Magnetic moments of Ho2Co2Si (Fdd2)

The starting structure is that of Ca2Pd2Ge (Fdd2), with Ca replaced by Ho, Pd replaced by Co, and Ge replaced by Si.

VASP relaxed the atoms and the lattice in PBE, with PBE PAW potentials (Si, Co, Ho_3), a 520 eV cutoff, Gaussian smearing of 0.1 eV and 6×6×6 k-points along the computed cell's own vectors. The spins are collinear and spin–orbit coupling is left out, so no moment has an orbital part. An atom's moment is the part within a sphere round it, so the atoms' moments needn't add up to the cell's.

Computing times, on virtual CPUs of a shared server
Method | k-points | Work | Runs | Total CPU time
PBE (VASP) | 6×6×6 | 1 cell of 10 atoms, relaxed | 7 | 6 h
A total includes any relaxation, mostly from another method's geometry, and further runs for band edges, spin states, other properties or references, whose cells and meshes can differ.

The 4f electrons of Ho are frozen in the core, as in Ho³⁺, so no computed moment includes theirs. By Hund's rules the free ion has 10 μB, from spin and orbit together, and a crystal's field can lower that. The PBE formation energy is against the pure elements, each relaxed by the same method, and has no fitted corrections. In a test on known compounds, such values lay typically 0.05 eV per atom from measured enthalpies, and over 0.18 in one case of ten. It doesn't show whether the crystal is stable against other compounds.

The crystal is orthorhombic (Fdd2). Its 10-atom cell in POSCAR format:
Ho2Co2Si
1.0
0 0 5.2401
-4.7222 0 -2.62
0 -7.1184 -2.62
Si Co Ho
2 4 4
Direct
0.1225 0.5 0.5
0.3725 0 0
0.3028 0.6763 0.2393
0.3872 0.3237 0.7607
0.3764 0.8237 0.7393
0.8135 0.1763 0.2607
0.724 0.6619 0.0995
0.9626 0.3381 0.9005
0.8121 0.8381 0.5995
0.3745 0.1619 0.4005

Spin moments in μB, without the 4f electrons of Ho, in the same order of atoms:
PBE: 0.00 0.00 0.00 0.00 0.00 0.00 0.00 0.00 0.00 0.00

Property | Method and value
Net spin moment of the 10-atom cell, without the 4f electrons of Ho | PBE gives 0.00 μB
Formation energy | PBE gives −0.522 eV/atom
Volume | PBE gives 17.61 Å³ per atom

In PBE the state given has no atom with a moment of 0.1 μB or more, and no gap or one of under 0.1 eV. Its spins started with sizes of 2.5 μB on Co. The crystal was first relaxed from a start with parallel spins, and two other patterns of signs were then tried at that geometry. Both ended with much the same moments as the first. An order that wasn't tried may lie lower. The relaxation kept the symmetry of the atoms and their starting spins. Any distortions of under 0.02 Å were then averaged out.